Crystal record: TaW2Ti4Cr2 (C2/m)

TaW2Ti4Cr2 was derived from TaW2Mo6 (C2/m) by replacing 66.7% of the Mo by Ti in an ordered pattern, then replacing Mo by Cr.

Method
Our DFT code relaxed the cell in r2SCAN, with our DFT code's soft PAW datasets, plane waves to 500 eV, Gaussian smearing of 0.1 eV. That geometry also served for the hybrid HSE06 (our DFT code). A copy was also relaxed with PBEsol (our DFT code).

Computing times, on virtual CPUs of a shared AMD EPYC server
Method | k-points | One run
r2SCAN (our DFT code) | 8×8×7 | 2.5 min on 1 CPU
r2SCAN (VASP) | 8×8×7 | not given
PBEsol (our DFT code) | 8×8×7 | 1.8 min on 1 CPU
r2SCAN (our DFT code, second run) | 8×8×7 | 1.8 min on 1 CPU
HSE06 (our DFT code) | 8×8×7 | 3.4 min on 8 CPUs
One run is the wall time to compute the 9-atom cell from scratch, at fixed geometry with those k-points, plus any analysis of its bands, orbitals and charges, which differs between methods.

The properties listed below are for a state with no moment on Cr. HSE06 tends to make a metal's bands too wide and its moments too large, so a GGA is often nearer to measurement. The density of states is a broadened average over interpolated bands, and can be 20% or more from the value at the Fermi level itself.

Structure
The crystal is monoclinic (C2/m). Its primitive cell in POSCAR format:
TaW2Ti4Cr2
1.0
6.4003 -2.2368 -0.1165
6.4003 2.2368 -0.1165
-1.9567 0 4.8871
Cr Ti Ta W
2 4 1 2
Direct
0.2183 0.2183 0.0872
0.7817 0.7817 0.9128
0.3291 0.3291 0.6514
0.6709 0.6709 0.3486
0.4303 0.4303 0.219
0.5697 0.5697 0.781
0 0 0
0.1099 0.1099 0.5665
0.8901 0.8901 0.4335

Properties
Formation energy (eV/atom): r2SCAN gives 0.125, PBEsol gives 0.046
Volume per atom (Å³): r2SCAN gives 15.43, PBEsol gives 15.04
Bulk modulus (GPa): PBEsol gives 185
Density of states at E_F (states/eV per atom): r2SCAN gives 1.18, HSE06 gives 0.85, PBEsol gives 1.29
Shear modulus (GPa): PBEsol gives 53
Debye temperature from elasticity (K): PBEsol gives 309

It has no band gap in r2SCAN, and the states at the Fermi level are mainly Ti d and Cr d. It has none in HSE06 either.

Stability
At 0 K, PBEsol finds no imaginary vibration at the zone centre. In r2SCAN it is unstable against its elements.